Relaxed structures: BeGeCTe

Biaxial strain was applied to BeGeCTe in the (010) plane. Positive strain is tensile. Indices refer to the conventional cell of the ordered crystal (I212121). The atoms and the rest of the lattice relaxed, so that the only stress is the imposed one.

BeGeCTe (I212121), -1.5% biaxial strain in the (010) plane, relaxed in PBEsol (GPAW):
{"group": "I2_12_12_1", "cell": {"a": 4.834, "b": 5.055, "c": 10.719}, "sites": [["Be", "4c", 0, 0.25, 0.9287], ["C", "4b", 0.25, 0.0098, 0], ["Ge", "4c", 0, 0.25, 0.415], ["Te", "4a", 0.2116, 0.5, 0.75]]}

BeGeCTe (I212121), +1.5% biaxial strain in the (010) plane, relaxed in PBEsol (GPAW):
{"group": "I2_12_12_1", "cell": {"a": 4.883, "b": 4.981, "c": 11.046}, "sites": [["Be", "4c", 0, 0.25, 0.8211], ["C", "4a", 0.237, 0, 0.75], ["Ge", "4c", 0, 0.25, 0.3334], ["Te", "4b", 0.25, 0.4681, 0]]}

BeGeCTe (I212121), +3% biaxial strain in the (010) plane, relaxed in PBEsol (GPAW):
{"group": "I2_12_12_1", "cell": {"a": 4.794, "b": 5.055, "c": 11.209}, "sites": [["Be", "4c", 0, 0.25, 0.8205], ["C", "4a", 0.2354, 0, 0.75], ["Ge", "4c", 0, 0.25, 0.3328], ["Te", "4b", 0.25, 0.4704, 0]]}

BeGeCTe (I212121), +3% biaxial strain in the (010) plane, other dimensions held, relaxed in PBEsol (GPAW):
{"group": "I2_12_12_1", "cell": {"a": 4.972, "b": 5.055, "c": 11.209}, "sites": [["Be", "4c", 0, 0.25, 0.8205], ["C", "4a", 0.2388, 0, 0.75], ["Ge", "4c", 0, 0.25, 0.3338], ["Te", "4b", 0.25, 0.4695, 0]]}
